Ca3Mg3FeP4 (P63mc)

The starting structure is that of Na3Ca3AlP4 (P63mc), with Al replaced by Fe, and Na replaced by Mg.

Method
VASP relaxed the atoms and the lattice in PBE, with PBE PAW potentials (Mg, P, Ca_pv, Fe_pv), a 520 eV cutoff, Gaussian smearing of 0.1 eV and 4×4×4 k-points along the computed cell's own vectors. The spins are collinear and spin–orbit coupling is left out, so no moment has an orbital part. An atom's moment is the part within a sphere round it, so the atoms' moments needn't add up to the cell's. In a test, such moments on V to Ni lay typically 0.2 to 0.4 μB from measured ordered moments. In a test, a search of spin orders like the one below ended with antiparallel spins for three in four known antiferromagnets, and with parallel ones for seven in eight ferromagnets.

Computing times, on virtual CPUs of a shared Intel Xeon server
Method | k-points | Work | Runs | Total CPU time
PBE (VASP) | 4×4×4 | 1 cell of 22 atoms, relaxed | 5 | 1.7 h
A total includes any relaxation, mostly from another method's geometry, and further runs for band edges, spin states, other properties or references, whose cells and meshes can differ.

The PBE formation energy is against the pure elements, each relaxed by the same method, and has no fitted corrections. In a test on known compounds, such values lay typically 0.05 eV per atom from measured enthalpies, and over 0.18 in one case of ten. It doesn't show whether the crystal is stable against other compounds.

Results
Net spin moment of the 22-atom cell: PBE gives 4.54 μB
Formation energy: PBE gives −0.744 eV/atom
Volume: PBE gives 20.46 Å³ per atom

In PBE the state given has parallel spins, and no gap or one of under 0.1 eV. Its spins started with sizes of 3 μB on Fe. The crystal was first relaxed from a start with parallel spins, and one other pattern of signs was then tried at that geometry. The first state is the one given. The other had antiparallel spins that cancel, and lay 106 meV per atom of Fe above it. An order that wasn't tried may lie lower. The relaxation kept the symmetry of the atoms and their starting spins. Any distortions of under 0.02 Å were then averaged out.

Structure
The crystal is hexagonal (P63mc). Its 22-atom cell in fractional coordinates:
a, b, c = 8.726, 8.726, 6.826 Å; α, β, γ = 90°, 90°, 120°
Mg 0.8781 0.1219 0.9364
Mg 0.7563 0.8781 0.4364
Mg 0.8781 0.7563 0.9364
Mg 0.1219 0.8781 0.4364
Mg 0.2437 0.1219 0.9364
Mg 0.1219 0.2437 0.4364
P 0.8172 0.1828 0.5674
P 0.6343 0.8172 0.0674
P 0.8172 0.6343 0.5674
P 0.1828 0.8172 0.0674
P 0.3657 0.1828 0.5674
P 0.1828 0.3657 0.0674
P 0.6667 0.3333 0.9894
P 0.3333 0.6667 0.4894
Ca 0.4749 0.5251 0.7809
Ca 0.9498 0.4749 0.2809
Ca 0.4749 0.9498 0.7809
Ca 0.5251 0.4749 0.2809
Ca 0.0502 0.5251 0.7809
Ca 0.5251 0.0502 0.2809
Fe 0.6667 0.3333 0.6405
Fe 0.3333 0.6667 0.1405

Spin moments in μB, in the same order of atoms:
PBE: −0.01 −0.01 −0.01 −0.01 −0.01 −0.01 0.01 0.01 0.01 0.01 0.01 0.01 0.03 0.03 −0.01 −0.01 −0.01 −0.01 −0.01 −0.01 2.21 2.21